Relaxed structures: RuAl

In RuAl, every Ru atom was replaced by Co, Rh or Ir. Each began in the structure of RuAl, and the atoms and the lattice relaxed within its symmetry.

CoAl (Pm-3m), held on the lattice of RuAl, spin-polarized, relaxed in rev-vdW-DF2 (VASP):
{"group": "Pm-3m", "cell": {"a": 2.99}, "sites": [["Al", "1a", 0, 0, 0], ["Co", "1b", 0.5, 0.5, 0.5]]}
